Crystal record: Zr2PdAs3 (P-4m2)

Zr2PdAs3 was built from Hf2PdSb3 (P-4m2) by replacing Hf by Zr, then replacing Sb by As.

r2SCAN: meta-GGA DFT, gave the structure
PBEsol: plane-wave DFT, relaxed for itself
PET-MAD-S 1.6: machine-learned potential, relaxed for itself

Computing times, on virtual CPUs of a shared Intel Xeon server
Method | k-points | One run
r2SCAN | 10×10×5 | 2.1 min on 1 CPU
PBEsol | 10×10×5 | 84 s on 1 CPU
r2SCAN+SOC | 10×10×5 | 2.7 min on 2 CPUs
HSE06 | 8×8×4 | 2.1 min on 4 CPUs
PET-MAD-S 1.6 | n/a | under 1 s on 1 CPU
One run is the wall time to compute the 6-atom cell from scratch, at fixed geometry with those k-points, plus any analysis of its bands, orbitals and charges, which differs between methods.

The density of states is a broadened average over interpolated bands, and can be 20% or more from the value at the Fermi level itself.

Property | r2SCAN | PBEsol | PET-MAD-S 1.6
Formation energy (eV/atom) | −0.944 | −0.876 | −0.939
Volume per atom (Å³) | 18.89 | 18.31 | 19.04
Bulk modulus (GPa) | n/a | 133 | 112
Density of states at E_F (states/eV per atom) | 0.37 | 0.41 | n/a
Shear modulus (GPa) | n/a | 43 | 34
Debye temperature from elasticity (K) | n/a | 301 | 268
Highest phonon at Γ (cm⁻¹) | 229 | 237 | 228

It has no band gap in r2SCAN, and the states at the Fermi level are mainly As p and Zr d. It has none in HSE06 either.

At 0 K, r2SCAN finds no imaginary vibration at the zone centre.

data_Zr2PdAs3
_symmetry_space_group_name_H-M 'P-4m2'
_symmetry_Int_Tables_number 115
_cell_length_a 3.724
_cell_length_b 3.724
_cell_length_c 8.17
_cell_angle_alpha 90
_cell_angle_beta 90
_cell_angle_gamma 90
loop_
_atom_site_label
_atom_site_fract_x
_atom_site_fract_y
_atom_site_fract_z
Pd1 0 0 0
As1 0.5 0.5 0
As2 0.5 0 0.3752
Zr1 0 0.5 0.2754